Relaxed structures: ThTl2F6

One point defect at a time was put into ThTl2F6: F vacancy (1-fold site); Tl vacancy; Tl interstitial. The perfect cell has 27 atoms. Its lattice was held, and the atoms relaxed.

ThTl2F6 (P-62m), relaxed in PBEsol:
{"group": "P-62m", "cell": {"a": 6.834, "c": 3.816}, "sites": [["F", "3f", 0, 0.7801, 0], ["F", "3g", 0, 0.3328, 0.5], ["Th", "1b", 0, 0, 0.5], ["Tl", "2c", "1/3", "2/3", 0]]}

A neutral F vacancy (1-fold site) in ThTl2F6 (P-62m), 27-atom cell, spin-polarized, relaxed in r2SCAN:
26
Lattice="3.433 5.9462 -3.8444 3.433 -5.9462 -3.8444 -6.8661 0 -3.8444" pbc="T T T"
Th -0.032 0 -9.599
Tl 3.438 -1.825 -7.816
Tl 3.438 1.825 -7.816
F -0.854 -1.282 -7.685
F -0.854 1.282 -7.685
Tl 0.05 -3.937 -7.572
F 1.397 0 -7.619
Tl 0.05 3.937 -7.572
F 4.577 0 -5.902
F -2.416 -3.948 -5.754
F -2.416 3.948 -5.754
F 0.917 -2.003 -5.709
F -2.372 0 -5.651
Th -0.125 0 -5.73
F 0.917 2.003 -5.709
F 2.717 -4.668 -4.004
Tl 3.411 -2.029 -4.002
F 1.554 0 -3.955
Tl 3.411 2.029 -4.002
F 2.717 4.668 -4.004
F -5.311 0 -3.739
F -0.743 -1.271 -3.642
F -0.743 1.271 -3.642
F 1.504 -1.875 -1.921
Th 0.283 0 -1.919
F 1.504 1.875 -1.921

A neutral F vacancy (1-fold site) in ThTl2F6 (P-62m), 27-atom cell, spin-polarized, relaxed in PBEsol:
26
Lattice="3.4172 5.9187 -3.8165 3.4172 -5.9187 -3.8165 -6.8344 0 -3.8165" pbc="T T T"
Th -0.039 0 -9.533
Tl 3.408 -1.858 -7.714
Tl 3.408 1.858 -7.714
F -0.847 -1.276 -7.632
F 1.398 0 -7.572
F -0.847 1.276 -7.632
Tl 0.046 -3.92 -7.527
Tl 0.046 3.92 -7.527
F 4.549 0 -5.863
F -2.405 -3.939 -5.717
F 0.912 -1.996 -5.67
Th -0.119 0 -5.693
F 0.912 1.996 -5.67
F -2.405 3.939 -5.717
F -2.348 0 -5.597
F 2.688 -4.655 -3.997
Tl 3.405 -2.031 -3.976
Tl 3.405 2.031 -3.976
F 2.688 4.655 -3.997
F 1.553 0 -3.932
F -5.282 0 -3.712
F -0.739 -1.266 -3.605
F -0.739 1.266 -3.605
F 1.496 -1.88 -1.908
Th 0.302 0 -1.907
F 1.496 1.88 -1.908

A neutral Tl vacancy in ThTl2F6 (P-62m), 27-atom cell, relaxed in r2SCAN:
{"group": "R3", "cell": {"a": 11.892, "c": 11.533}, "sites": [["F", "9b", 0.0566, 0.8086, 0.0077], ["F", "9b", 0.0675, 0.8178, 0.6703], ["F", "9b", 0.0726, 0.5939, 0.9892], ["F", "9b", 0.1896, 0.4164, 0.5001], ["F", "9b", 0.1916, 0.4103, 0.8424], ["F", "9b", 0.2186, 0.1133, 0.4903], ["Th", "9b", 0.0073, 0.6729, 0.5001], ["Tl", "3a", 0, 0, 0.3109], ["Tl", "3a", 0, 0, 0.6625], ["Tl", "9b", 0.0051, 0.3126, 0.0087]]}

A neutral Tl vacancy in ThTl2F6 (P-62m), 27-atom cell, relaxed in PBEsol:
{"group": "R3", "cell": {"a": 11.837, "c": 11.449}, "sites": [["F", "9b", 0.0551, 0.8073, 0.3412], ["F", "9b", 0.0666, 0.8185, 0.0053], ["F", "9b", 0.0719, 0.5931, 0.3214], ["F", "9b", 0.1864, 0.413, 0.8343], ["F", "9b", 0.1923, 0.4109, 0.1764], ["F", "9b", 0.2163, 0.1134, 0.8228], ["Th", "9b", 0.008, 0.6735, 0.8338], ["Tl", "3a", 0, 0, 0.6416], ["Tl", "3a", 0, 0, 0.9862], ["Tl", "9b", 0.0056, 0.3123, 0.3445]]}

A neutral Tl interstitial in ThTl2F6 (P-62m), 27-atom cell, spin-polarized, relaxed in r2SCAN:
28
Lattice="3.433 5.9462 -3.8444 3.433 -5.9462 -3.8444 -6.8661 0 -3.8444" pbc="T T T"
Th 0.07 0.008 -9.622
Tl -3.357 -1.978 -7.7
F -0.503 -1.397 -7.707
F 1.567 0.181 -7.697
F -0.843 1.201 -7.695
Tl 3.504 1.982 -7.626
Tl 0.072 -3.964 -6.678
F -2.507 -3.844 -5.771
F 1.463 -1.791 -5.77
F -2.167 -0.342 -5.784
F 4.693 -0.302 -5.777
Th 0.078 -0.002 -5.777
F 0.931 2.094 -5.777
F -1.945 4.181 -5.784
Tl -3.364 1.984 -5.7
Tl 3.504 1.981 -4.728
F 2.599 -4.741 -3.852
Tl -3.369 -1.979 -3.856
F -0.521 -1.386 -3.853
F -5.298 0.202 -3.863
F 1.566 0.191 -3.85
F -0.854 1.195 -3.862
Tl 0.072 3.957 -3.855
F 2.922 4.554 -3.85
F 1.453 -1.793 -1.934
F -2.178 -0.311 -1.926
Th 0.064 -0.006 -1.933
F 0.89 2.109 -1.939

A neutral Tl interstitial in ThTl2F6 (P-62m), 27-atom cell, spin-polarized, relaxed in PBEsol:
28
Lattice="3.4172 5.9187 -3.8165 3.4172 -5.9187 -3.8165 -6.8344 0 -3.8165" pbc="T T T"
Th 0.07 0.008 -9.551
F -0.503 -1.389 -7.652
Tl -3.342 -1.968 -7.643
F 1.563 0.176 -7.639
F -0.834 1.2 -7.639
Tl 3.488 1.973 -7.572
Tl 0.073 -3.946 -6.631
F -2.478 -3.83 -5.727
F 1.446 -1.793 -5.725
F -2.161 -0.331 -5.744
F 4.667 -0.285 -5.735
Th 0.077 -0.001 -5.735
Tl -3.35 1.976 -5.661
F 0.943 2.082 -5.735
F -1.939 4.156 -5.742
Tl 3.488 1.97 -4.697
F 2.59 -4.715 -3.822
Tl -3.353 -1.97 -3.828
F -0.526 -1.379 -3.824
F -5.272 0.197 -3.838
F 1.56 0.185 -3.82
F -0.848 1.192 -3.836
Tl 0.072 3.939 -3.826
F 2.904 4.534 -3.82
F 1.434 -1.799 -1.921
F -2.172 -0.297 -1.909
Th 0.064 -0.007 -1.918
F 0.892 2.099 -1.925
